Relaxed structures: InTaO4

In InTaO4, one In atom in 4 was replaced by Sc or Nb. All runs used one cell of 24 atoms, in which the atoms and the lattice relaxed.

Sc substituting for In in InTaO4 (P2/c), 1 in 4, relaxed in HSE06 (VASP):
24
Lattice="-4.708 0 -5.1562 4.9594 0 -5.1504 4.8337 -5.7769 0.0029" pbc="T T T"
Ta 2.637 -3.894 -9.017
In 0.227 -1.017 -9.001
O 3.884 -5.06 -8.209
O 3.64 -2.283 -8.058
O 1.556 -3.482 -7.406
O 1.327 -0.677 -7.182
Sc 4.991 -4.746 -6.439
Ta 2.57 -1.891 -6.439
O -1.012 -0.677 -5.701
O 3.811 -0.707 -5.65
O -1.242 -3.482 -5.477
O 3.586 -3.515 -5.492
O 1.499 -2.296 -4.819
O 6.341 -2.283 -4.82
O 6.097 -5.06 -4.668
O 1.273 -5.086 -4.642
Ta 2.511 -3.887 -3.864
In 0.087 -1.017 -3.882
O 3.749 -5.086 -3.085
O 3.524 -2.296 -2.908
O 1.437 -3.515 -2.235
O 1.211 -0.707 -2.077
In 4.865 -4.764 -1.285
Ta 2.452 -1.891 -1.288

Sc substituting for In in InTaO4 (P2/c), 1 in 4, relaxed in PBEsol (VASP):
24
Lattice="-4.7117 0 -5.157 4.9556 0 -5.1442 4.8336 -5.7767 0.0064" pbc="T T T"
Ta 2.63 -3.899 -9.01
In 0.223 -1.017 -8.99
O 3.881 -5.067 -8.192
O 3.639 -2.29 -8.053
O 1.544 -3.474 -7.402
O 1.321 -0.661 -7.171
Sc 4.986 -4.731 -6.432
Ta 2.564 -1.89 -6.434
O -1.016 -0.661 -5.706
O 3.805 -0.699 -5.636
O -1.239 -3.474 -5.475
O 3.588 -3.513 -5.488
O 1.488 -2.307 -4.815
O 6.334 -2.29 -4.811
O 6.091 -5.067 -4.671
O 1.273 -5.1 -4.643
Ta 2.508 -3.888 -3.86
In 0.082 -1.017 -3.887
O 3.743 -5.1 -3.077
O 3.529 -2.307 -2.904
O 1.429 -3.513 -2.231
O 1.211 -0.699 -2.083
In 4.864 -4.766 -1.281
Ta 2.452 -1.89 -1.285

Sc substituting for In in InTaO4 (P2/c), 1 in 4, relaxed in r2SCAN (VASP):
24
Lattice="-4.7191 0 -5.1688 4.966 0 -5.1584 4.8426 -5.7841 0.0052" pbc="T T T"
Ta 2.637 -3.906 -9.034
In 0.224 -1.022 -9.018
O 3.887 -5.076 -8.22
O 3.648 -2.291 -8.07
O 1.55 -3.482 -7.424
O 1.327 -0.668 -7.198
Ta 2.571 -1.886 -6.451
Sc 4.997 -4.742 -6.449
O -1.019 -0.668 -5.711
O 3.813 -0.698 -5.655
O -1.241 -3.482 -5.485
O 3.596 -3.516 -5.498
O 1.493 -2.305 -4.831
O 6.345 -2.291 -4.829
O 1.277 -5.104 -4.655
O 6.107 -5.076 -4.679
Ta 2.514 -3.899 -3.87
In 0.085 -1.022 -3.891
O 3.751 -5.104 -3.085
O 3.535 -2.305 -2.909
O 1.432 -3.516 -2.242
O 1.215 -0.698 -2.085
In 4.873 -4.766 -1.286
Ta 2.457 -1.886 -1.289

Nb substituting for In in InTaO4 (P2/c), 1 in 4, spin-polarized, relaxed in HSE06 (VASP):
24
Lattice="-4.7269 0 -5.2022 4.9366 0 -5.1578 4.8318 -5.7799 0.0222" pbc="T T T"
Ta 2.599 -3.885 -9.054
In 0.178 -1.007 -9.066
O 3.838 -5.066 -8.281
O 3.601 -2.266 -8.092
O 1.525 -3.476 -7.426
O 1.277 -0.68 -7.219
Nb 4.963 -4.813 -6.453
Ta 2.545 -1.901 -6.467
O -1.015 -0.68 -5.731
O 3.784 -0.713 -5.683
O -1.263 -3.476 -5.524
O 3.556 -3.525 -5.53
O 1.488 -2.292 -4.831
O 6.324 -2.266 -4.813
O 1.257 -5.078 -4.663
O 6.088 -5.066 -4.625
Ta 2.495 -3.887 -3.874
In 0.084 -1.007 -3.884
O 3.732 -5.078 -3.085
O 3.501 -2.292 -2.917
O 1.433 -3.525 -2.218
O 1.205 -0.713 -2.065
In 4.858 -4.765 -1.273
Ta 2.444 -1.901 -1.281

Nb substituting for In in InTaO4 (P2/c), 1 in 4, spin-polarized, relaxed in PBEsol (VASP):
24
Lattice="-4.7115 0 -5.1992 4.9286 0 -5.1622 4.8201 -5.7785 0.0185" pbc="T T T"
Ta 2.6 -3.878 -9.057
In 0.187 -1.015 -9.071
O 3.856 -5.054 -8.227
O 3.595 -2.277 -8.098
O 1.505 -3.461 -7.438
O 1.266 -0.644 -7.207
Nb 4.956 -4.805 -6.457
Ta 2.532 -1.903 -6.471
O 3.766 -0.701 -5.679
O -0.994 -0.644 -5.745
O 3.581 -3.544 -5.556
O -1.234 -3.461 -5.513
O 1.487 -2.307 -4.834
O 6.317 -2.277 -4.817
O 1.262 -5.095 -4.67
O 6.055 -5.054 -4.688
Ta 2.491 -3.888 -3.876
In 0.084 -1.015 -3.881
O 3.721 -5.095 -3.083
O 3.496 -2.307 -2.918
O 1.402 -3.544 -2.196
O 1.217 -0.701 -2.074
In 4.847 -4.77 -1.277
Ta 2.451 -1.903 -1.282

Nb substituting for In in InTaO4 (P2/c), 1 in 4, spin-polarized, relaxed in r2SCAN (VASP):
24
Lattice="-4.7308 0 -5.2152 4.9416 0 -5.1714 4.8362 -5.7889 0.0219" pbc="T T T"
Ta 2.602 -3.896 -9.077
In 0.178 -1.015 -9.093
O 3.847 -5.082 -8.292
O 3.609 -2.275 -8.11
O 1.519 -3.476 -7.449
O 1.273 -0.668 -7.241
Nb 4.968 -4.805 -6.47
Ta 2.541 -1.896 -6.485
O -1.01 -0.668 -5.742
O 3.782 -0.704 -5.695
O -1.255 -3.476 -5.534
O 3.57 -3.532 -5.546
O 1.486 -2.302 -4.848
O 6.327 -2.275 -4.83
O 1.262 -5.099 -4.68
O 6.089 -5.082 -4.647
Ta 2.497 -3.9 -3.884
In 0.085 -1.015 -3.89
O 3.732 -5.099 -3.088
O 3.509 -2.302 -2.921
O 1.424 -3.532 -2.222
O 1.212 -0.704 -2.073
In 4.863 -4.77 -1.276
Ta 2.453 -1.896 -1.283
